Relaxed structures: WIrO4

Films of WIrO4 with (100) faces were cut to different thicknesses. Each has the bulk's composition, and bare surfaces. Indices refer to the conventional cell of the ordered crystal (Cmmm). On the tetragonal axes of the simpler crystal in which W and Ir aren't told apart, (100) is of the type {110}. The in-plane lattice was held at the bulk's, and all atoms relaxed.

The (100) surface of WIrO4 (Cmmm), 6.5 Å film, relaxed in PBEsol (VASP):
12
Lattice="3.0161 0 0 0 6.6869 0 0 0 18.9502" pbc="T T F"
O 1.508 3.343 6.334
O 0 1.293 7.634
Ir 0 3.343 7.56
O 0 5.394 7.634
W 1.508 0 8.056
O 1.508 3.343 9.093
O 1.508 0 9.857
W 1.508 3.343 10.894
O 0 2.051 11.316
O 0 4.636 11.316
Ir 0 0 11.39
O 1.508 0 12.617

The (100) surface of WIrO4 (Cmmm), 9.8 Å film, relaxed in PBEsol (VASP):
18
Lattice="3.0161 0 0 0 6.6869 0 0 0 22.2201" pbc="T T F"
O 1.508 3.343 6.476
O 0 1.307 7.638
O 0 5.38 7.638
Ir 0 3.343 7.694
W 1.508 0 7.95
O 1.508 3.343 9.186
O 1.508 0 9.762
Ir 0 0 11.11
O 0 2.01 11.11
W 1.508 3.343 11.11
O 0 4.677 11.11
O 1.508 0 12.458
O 1.508 3.343 13.034
W 1.508 0 14.27
Ir 0 3.343 14.526
O 0 1.307 14.582
O 0 5.38 14.582
O 1.508 3.343 15.744

The (100) surface of WIrO4 (Cmmm), 13.1 Å film, relaxed in PBEsol (VASP):
24
Lattice="3.0161 0 0 0 6.6869 0 0 0 25.4901" pbc="T T F"
O 1.508 3.343 6.365
O 0 1.29 7.611
Ir 0 3.343 7.58
O 0 5.397 7.611
W 1.508 0 8.029
O 1.508 3.343 9.1
O 1.508 0 9.856
W 1.508 3.343 10.97
O 0 2.015 11.111
O 0 4.672 11.111
Ir 0 0 11.222
O 1.508 0 12.523
O 1.508 3.343 12.967
Ir 0 3.343 14.268
O 0 1.328 14.379
O 0 5.359 14.379
W 1.508 0 14.52
O 1.508 3.343 15.634
O 1.508 0 16.39
W 1.508 3.343 17.461
Ir 0 0 17.91
O 0 2.053 17.879
O 0 4.634 17.879
O 1.508 0 19.125
